MgFeNi4O8 (F-43m)

The starting structure is that of Fe5ZnO8 (F-43m), with the Fe on one of its sites replaced by Ni, and Zn replaced by Mg.

Method
VASP relaxed the atoms and the lattice in PBE+U, with PBE PAW potentials (O, Mg, Fe_pv, Ni_pv), a 520 eV cutoff, Gaussian smearing of 0.05 eV, U = 5.3 eV on Fe d, U = 6.2 eV on Ni d and 5×5×5 k-points along the computed cell's own vectors. r2SCAN was run once at that geometry, with no U, from the same starting spins. The spins are collinear and spin–orbit coupling is left out, so no moment has an orbital part. An atom's moment is the part within a sphere round it, so the atoms' moments needn't add up to the cell's. In a test, such moments on V to Ni lay typically 0.2 to 0.4 μB from measured ordered moments. In a test, a search of spin orders like the one below ended with antiparallel spins for three in four known antiferromagnets, and with parallel ones for seven in eight ferromagnets.

Computing times, on virtual CPUs of a shared server
Method | k-points | Work | Runs | Total CPU time
PBE+U (VASP) | 5×5×5 | 1 cell of 14 atoms, relaxed | 16 | 2.3 h
r2SCAN (VASP) | 5×5×5 | 1 cell of 14 atoms, fixed geometry | 1 | 10 min
A total includes any relaxation, mostly from another method's geometry, and further runs for band edges, spin states, other properties or references, whose cells and meshes can differ.

In a metal, r2SCAN tends to overstate moments. The PBE+U formation energy is against the pure elements, each relaxed by the same method but with no U on Fe or Ni. It includes the fitted corrections of Wang et al. (2021) that the Materials Project uses: −0.687 eV for each O, −2.256 eV for each Fe and −2.541 eV for each Ni. In a test on known compounds, such values lay typically 0.05 eV per atom from measured enthalpies, and over 0.18 in one case of ten. It doesn't show whether the crystal is stable against other compounds.

Results
Net spin moment of the 14-atom cell: PBE+U gives 0.00 μB, r2SCAN gives 0.00 μB
Formation energy: PBE+U gives −1.446 eV/atom
Volume: PBE+U gives 10.43 Å³ per atom

In PBE+U the state given has antiparallel spins that cancel, and no gap or one of under 0.1 eV. Its spins started with sizes of 5 μB on Fe and 3 μB on Ni. The crystal was first relaxed from a start with parallel spins, and two other patterns of signs were then tried at that geometry. The lower lay 46 meV per atom of Fe or Ni below the first state, so it was relaxed in its turn and is the one given. The first had parallel spins, with a net moment of 10.00 μB for this cell. An order that wasn't tried may lie lower. The relaxation kept the symmetry of the atoms and their starting spins. Any distortions of under 0.02 Å were then averaged out.

Structure
The crystal is cubic, F-43m (No. 216), with a = 8.358 Å. These and the sites are of the conventional cell, and the computed one has 14 atoms.

Element | Site | Position | Spin moment in PBE+U (μB) | Spin moment in r2SCAN (μB)
O | 16e | 0.1167, 0.1167, 0.1167 | 0.21 | 0.13
O | 16e | 0.1360, 0.1360, 0.6360 | 0.17 | 0.00
Mg | 4b | 0, 0, 1/2 | −0.01 | −0.02
Fe | 4c | 1/4, 1/4, 1/4 | 4.18 | 3.89
Ni | 16e | 0.1258, 0.1258, 0.8742 | −1.51 | −1.14